Relaxed structures: NbSi2

The amount of As in NbSi2 was varied, by putting it in place of one Si atom in cells of 27 and 9 atoms. In each cell the atoms and the lattice relaxed.

NbSi2 (P6422), relaxed in SCAN (GPAW):
{"group": "P6_422", "cell": {"a": 4.794, "c": 6.562}, "sites": [["Nb", "3c", 0, 0.5, "1/3"], ["Si", "6i", 0.1587, 0.3174, 0]]}

NbSi2 (P6422), relaxed in optB88-vdW (CP2K):
{"group": "P6_422", "cell": {"a": 4.851, "c": 6.637}, "sites": [["Nb", "3c", 0, 0.5, "1/3"], ["Si", "6i", 0.1595, 0.319, 0]]}

As substituting for Si in NbSi2 (P6422), 5.56% As, relaxed in r2SCAN (VASP):
27
Lattice="2.4009 -4.1585 -6.5893 -4.8026 -0.0039 -6.5871 2.4046 4.1572 -6.5871" pbc="T T T"
Nb -1.2 -2.087 -15.374
Si 1.155 -0.659 -15.386
Si -1.145 0.653 -15.371
Si 0.047 -1.342 -13.236
Nb 2.402 -0.003 -13.175
Si 0.006 1.324 -13.184
Si -1.272 -3.555 -10.98
Nb 1.188 -2.081 -10.976
As -1.143 -0.664 -10.98
Si 3.661 -0.664 -10.98
Si 1.201 0.69 -10.98
Nb -1.205 2.063 -10.983
Si 1.256 -3.503 -8.788
Nb -1.203 -2.085 -8.79
Si -3.68 -0.664 -8.775
Si 1.153 -0.662 -8.775
Nb 1.202 2.076 -8.784
Si -1.135 0.706 -8.724
Si 2.391 -2.857 -6.598
Si -0.004 -1.324 -6.588
Nb -2.404 -0.002 -6.586
Nb 2.399 -0.001 -6.582
Si 0.01 1.324 -6.574
Si 2.4 2.837 -6.584
Nb 1.21 -2.074 -4.393
Si -1.146 -0.66 -4.393
Si 1.091 0.674 -4.392

As substituting for Si in NbSi2 (P6422), 5.56% As, relaxed in PBEsol (VASP):
27
Lattice="2.3885 -4.1369 -6.5816 -4.7764 -0.0035 -6.5792 2.3913 4.1347 -6.5792" pbc="T T T"
Nb -1.193 -2.076 -15.356
Si 1.156 -0.659 -15.367
Si -1.146 0.654 -15.353
Si 0.043 -1.343 -13.216
Nb 2.389 -0.004 -13.16
Si 0.006 1.324 -13.167
Si -1.255 -3.528 -10.968
Nb 1.181 -2.07 -10.965
As -1.142 -0.664 -10.967
Si 3.634 -0.666 -10.967
Si 1.199 0.688 -10.967
Nb -1.198 2.052 -10.969
Si 1.242 -3.48 -8.778
Nb -1.196 -2.073 -8.78
Si -3.65 -0.664 -8.765
Si 1.154 -0.664 -8.766
Nb 1.195 2.064 -8.773
Si -1.138 0.702 -8.717
Si 2.38 -2.831 -6.589
Si -0.003 -1.326 -6.581
Nb -2.391 -0.002 -6.577
Nb 2.387 -0.002 -6.574
Si 0.011 1.324 -6.567
Si 2.387 2.812 -6.576
Nb 1.205 -2.063 -4.387
Si -1.147 -0.661 -4.387
Si 1.097 0.674 -4.386

As substituting for Si in NbSi2 (P6422), 5.56% As, relaxed in optB88-vdW (CP2K):
27
Lattice="2.4318 -4.212 -6.6538 -4.8623 -0.0037 -6.651 2.4344 4.209 -6.651" pbc="T T T"
Nb -1.215 -2.115 -15.524
Si 1.179 -0.67 -15.535
Si -1.166 0.665 -15.521
Si 0.05 -1.371 -13.367
Nb 2.433 -0.005 -13.303
Si 0.003 1.348 -13.309
Si -1.278 -3.591 -11.087
Nb 1.207 -2.11 -11.084
As -1.168 -0.68 -11.087
Si 3.702 -0.679 -11.086
Si 1.226 0.703 -11.087
Nb -1.219 2.093 -11.089
Si 1.264 -3.543 -8.873
Nb -1.217 -2.116 -8.868
Si -3.716 -0.678 -8.859
Si 1.174 -0.679 -8.864
Nb 1.216 2.102 -8.87
Si -1.158 0.722 -8.806
Si 2.422 -2.883 -6.663
Si -0.003 -1.35 -6.652
Nb 2.426 0 -6.655
Nb -2.434 -0.002 -6.649
Si 0.013 1.349 -6.638
Si 2.43 2.862 -6.65
Nb 1.222 -2.103 -4.436
Si -1.167 -0.671 -4.436
Si 1.117 0.685 -4.435

As substituting for Si in NbSi2 (P6422), 16.7% As, relaxed in r2SCAN (VASP):
9
Lattice="4.8272 0.0024 -0.0043 -2.4115 4.1768 0.0086 -0.006 0.0104 6.6061" pbc="T T T"
Nb 2.405 0.002 0.006
Si 1.141 0.664 2.202
Nb 3.605 2.086 2.202
As 1.255 3.514 2.206
Nb 1.2 2.088 4.398
Si -1.257 3.52 4.413
Si 3.665 0.724 4.461
Si 2.45 2.829 6.55
Si -0.002 1.345 6.606

As substituting for Si in NbSi2 (P6422), 16.7% As, relaxed in PBEsol (VASP):
9
Lattice="4.7975 0.0013 -0.0049 -2.3976 4.1528 0.0098 -0.0068 0.0117 6.5988" pbc="T T T"
Nb -0.007 4.153 0.017
Si 1.143 0.665 2.2
Nb 3.583 2.074 2.2
As 1.241 3.49 2.205
Nb 1.191 2.078 4.392
Si -1.245 3.498 4.408
Si 3.634 0.719 4.452
Si 2.428 2.807 6.546
Si -0.002 1.345 6.6

As substituting for Si in NbSi2 (P6422), 16.7% As, relaxed in LDA (Quantum ESPRESSO):
9
Lattice="4.774 0.0012 -0.0047 -2.3859 4.1326 0.0093 -0.0064 0.0112 6.5636" pbc="T T T"
Nb -0.008 4.133 0.016
Si 1.138 0.662 2.188
Nb 3.566 2.064 2.188
As 1.234 3.473 2.193
Si 3.616 0.716 4.429
Nb 1.185 2.067 4.37
Si -1.239 3.481 4.384
Si 2.418 2.792 6.51
Si -0.002 1.338 6.565

As substituting for Si in NbSi2 (P6422), 16.7% As, relaxed in SCAN (GPAW):
9
Lattice="4.8193 0.0026 -0.0061 -2.4074 4.1698 0.0122 -0.0084 0.0146 6.598" pbc="T T T"
Si 0.006 1.334 0.005
Nb -0.007 4.17 0.019
Si 1.149 0.67 2.199
Nb 3.597 2.083 2.199
As 1.245 3.505 2.205
Nb 1.195 2.088 4.392
Si -1.255 3.518 4.406
Si 3.655 0.727 4.458
Si 2.443 2.826 6.538

As substituting for Si in NbSi2 (P6422), 16.7% As, relaxed in optB88-vdW (CP2K):
9
Lattice="4.892 0.0013 -0.0048 -2.4449 4.2347 0.0097 -0.0067 0.0116 6.6752" pbc="T T T"
Nb 2.432 0.001 -0.001
Si 0.003 1.36 0.003
Si 1.171 0.681 2.225
Nb 3.652 2.113 2.225
As 1.261 3.556 2.23
Si 3.707 0.742 4.511
Nb 1.213 2.114 4.452
Si -1.27 3.565 4.457
Si 2.485 2.859 6.615
